Relaxed structures: NaMnO2

In NaMnO2, every Mn atom was replaced by V, Fe or Ni. Each began in the structure of NaMnO2, and the atoms and the lattice relaxed within its symmetry.

NaFeO2 (P2/c), spin-polarized, relaxed in PBEsol (VASP):
{"group": "P2/c", "cell": {"a": 2.963, "b": 6.469, "c": 5.2, "beta": 123.79}, "sites": [["Fe", "2e", 0, 0.3698, 0.25], ["Na", "2e", 0, 0.1176, 0.75], ["O", "2f", 0.5, 0.18, 0.25], ["O", "2f", 0.5, 0.4054, 0.75]]}

NaNiO2 (P2/c), spin-polarized, relaxed in PBEsol (VASP):
{"group": "P2/c", "cell": {"a": 2.796, "b": 6.242, "c": 5.297, "beta": 121.82}, "sites": [["Na", "2e", 0, 0.1232, 0.75], ["Ni", "2e", 0, 0.3801, 0.25], ["O", "2f", 0.5, 0.1815, 0.25], ["O", "2f", 0.5, 0.4207, 0.75]]}

NaNiO2 (P2/c), held on the lattice of NaMnO2, spin-polarized, relaxed in PBEsol (VASP):
{"group": "P2/c", "cell": {"a": 2.833, "b": 6.292, "c": 5.539, "beta": 120.54}, "sites": [["Na", "2e", 0, 0.129, 0.75], ["Ni", "2e", 0, 0.3786, 0.25], ["O", "2f", 0.5, 0.1829, 0.25], ["O", "2f", 0.5, 0.4273, 0.75]]}
